Relaxed structures: Bi3Sb3Se4S2

One point defect at a time was put into Bi3Sb3Se4S2: Se vacancy (site 1 of 4); Sb-on-Se antisite (site 2 of 4); Sb vacancy (site 3 of 3). The perfect cell has 36 atoms. Its lattice was held, and the atoms relaxed.

Bi3Sb3Se4S2 (P3m1), relaxed in rev-vdW-DF2 (VASP):
{"group": "P3m1", "cell": {"a": 4.131, "c": 22.76}, "sites": [["Bi", "1a", 0, 0, 0.5394], ["Bi", "1b", "1/3", "2/3", 0.4571], ["Bi", "1c", "2/3", "1/3", 0.887], ["S", "1a", 0, 0, 0.0586], ["S", "1b", "1/3", "2/3", 0.9479], ["Sb", "1a", 0, 0, 0.2771], ["Sb", "1b", "1/3", "2/3", 0.7205], ["Sb", "1c", "2/3", "1/3", 0.1158], ["Se", "1a", 0, 0, 0.8001], ["Se", "1b", "1/3", "2/3", 0.1982], ["Se", "1c", "2/3", "1/3", 0.3464], ["Se", "1c", "2/3", "1/3", 0.6519]]}

A neutral Se vacancy (site 1 of 4) in Bi3Sb3Se4S2 (P3m1), 36-atom cell, relaxed in r2SCAN+D3(BJ) (VASP):
{"group": "P31m", "cell": {"a": 7.094, "c": 23.138}, "sites": [["Bi", "1a", 0, 0, 0.5389], ["Bi", "2b", "1/3", "2/3", 0.5397], ["Bi", "3c", 0, 0.3342, 0.4607], ["Bi", "3c", 0, 0.6672, 0.1141], ["S", "1a", 0, 0, 0.0527], ["S", "2b", "1/3", "2/3", 0.0558], ["S", "3c", 0, 0.374, 0.9386], ["Sb", "1a", 0, 0, 0.2778], ["Sb", "2b", "1/3", "2/3", 0.2771], ["Sb", "3c", 0, 0.2752, 0.7264], ["Sb", "3c", 0, 0.6567, 0.8804], ["Se", "2b", "1/3", "2/3", 0.8071], ["Se", "3c", 0, 0.3346, 0.1993], ["Se", "3c", 0, 0.6673, 0.3436], ["Se", "3c", 0, 0.6702, 0.6601]]}

A neutral Se vacancy (site 1 of 4) in Bi3Sb3Se4S2 (P3m1), 36-atom cell, relaxed in rev-vdW-DF2 (VASP):
{"group": "P31m", "cell": {"a": 7.156, "c": 22.76}, "sites": [["Bi", "1a", 0, 0, 0.5432], ["Bi", "2b", "1/3", "2/3", 0.542], ["Bi", "3c", 0, 0.3316, 0.4604], ["Bi", "3c", 0, 0.6671, 0.1132], ["S", "1a", 0, 0, 0.0502], ["S", "2b", "1/3", "2/3", 0.0533], ["S", "3c", 0, 0.3685, 0.9396], ["Sb", "1a", 0, 0, 0.28], ["Sb", "2b", "1/3", "2/3", 0.2794], ["Sb", "3c", 0, 0.2811, 0.7246], ["Sb", "3c", 0, 0.6565, 0.8803], ["Se", "2b", "1/3", "2/3", 0.8039], ["Se", "3c", 0, 0.3336, 0.2002], ["Se", "3c", 0, 0.6659, 0.3484], ["Se", "3c", 0, 0.6669, 0.6558]]}

A neutral Sb-on-Se antisite (site 2 of 4) in Bi3Sb3Se4S2 (P3m1), 36-atom cell, relaxed in r2SCAN+D3(BJ) (VASP):
{"group": "P31m", "cell": {"a": 7.094, "c": 23.138}, "sites": [["Bi", "1a", 0, 0, 0.4568], ["Bi", "2b", "1/3", "2/3", 0.46], ["Bi", "3c", 0, 0.333, 0.1133], ["Bi", "3c", 0, 0.6703, 0.5398], ["S", "1a", 0, 0, 0.9382], ["S", "2b", "1/3", "2/3", 0.9387], ["S", "3c", 0, 0.6757, 0.0533], ["Sb", "1a", 0, 0, 0.202], ["Sb", "1a", 0, 0, 0.7244], ["Sb", "2b", "1/3", "2/3", 0.7238], ["Sb", "3c", 0, 0.3332, 0.883], ["Sb", "3c", 0, 0.6718, 0.2803], ["Se", "2b", "1/3", "2/3", 0.2012], ["Se", "3c", 0, 0.3198, 0.3486], ["Se", "3c", 0, 0.3351, 0.6571], ["Se", "3c", 0, 0.668, 0.8019]]}

A neutral Sb-on-Se antisite (site 2 of 4) in Bi3Sb3Se4S2 (P3m1), 36-atom cell, relaxed in rev-vdW-DF2 (VASP):
{"group": "P31m", "cell": {"a": 7.156, "c": 22.76}, "sites": [["Bi", "1a", 0, 0, 0.4563], ["Bi", "2b", "1/3", "2/3", 0.4593], ["Bi", "3c", 0, 0.3333, 0.111], ["Bi", "3c", 0, 0.6698, 0.5424], ["S", "1a", 0, 0, 0.9417], ["S", "2b", "1/3", "2/3", 0.942], ["S", "3c", 0, 0.6751, 0.0496], ["Sb", "1a", 0, 0, 0.2014], ["Sb", "1a", 0, 0, 0.7228], ["Sb", "2b", "1/3", "2/3", 0.7226], ["Sb", "3c", 0, 0.3332, 0.8847], ["Sb", "3c", 0, 0.6702, 0.2813], ["Se", "2b", "1/3", "2/3", 0.2006], ["Se", "3c", 0, 0.3214, 0.3519], ["Se", "3c", 0, 0.3352, 0.6534], ["Se", "3c", 0, 0.6679, 0.8019]]}

A neutral Sb vacancy (site 3 of 3) in Bi3Sb3Se4S2 (P3m1), 36-atom cell, relaxed in r2SCAN+D3(BJ) (VASP):
{"group": "P31m", "cell": {"a": 7.094, "c": 23.138}, "sites": [["Bi", "1a", 0, 0, 0.5332], ["Bi", "2b", "1/3", "2/3", 0.5274], ["Bi", "3c", 0, 0.3309, 0.4424], ["Bi", "3c", 0, 0.6648, 0.1242], ["S", "1a", 0, 0, 0.0633], ["S", "2b", "1/3", "2/3", 0.0638], ["S", "3c", 0, 0.3501, 0.9412], ["Sb", "2b", "1/3", "2/3", 0.281], ["Sb", "3c", 0, 0.3219, 0.7212], ["Sb", "3c", 0, 0.6508, 0.8846], ["Se", "1a", 0, 0, 0.7937], ["Se", "2b", "1/3", "2/3", 0.8047], ["Se", "3c", 0, 0.3361, 0.2078], ["Se", "3c", 0, 0.6463, 0.3504], ["Se", "3c", 0, 0.6761, 0.6538]]}

A neutral Sb vacancy (site 3 of 3) in Bi3Sb3Se4S2 (P3m1), 36-atom cell, relaxed in rev-vdW-DF2 (VASP):
{"group": "P31m", "cell": {"a": 7.156, "c": 22.76}, "sites": [["Bi", "1a", 0, 0, 0.5388], ["Bi", "2b", "1/3", "2/3", 0.533], ["Bi", "3c", 0, 0.333, 0.444], ["Bi", "3c", 0, 0.6639, 0.1205], ["S", "1a", 0, 0, 0.0586], ["S", "2b", "1/3", "2/3", 0.0582], ["S", "3c", 0, 0.3415, 0.9438], ["Sb", "2b", "1/3", "2/3", 0.2802], ["Sb", "3c", 0, 0.328, 0.7214], ["Sb", "3c", 0, 0.6587, 0.8862], ["Se", "1a", 0, 0, 0.7984], ["Se", "2b", "1/3", "2/3", 0.8033], ["Se", "3c", 0, 0.334, 0.2058], ["Se", "3c", 0, 0.6483, 0.3521], ["Se", "3c", 0, 0.672, 0.6515]]}
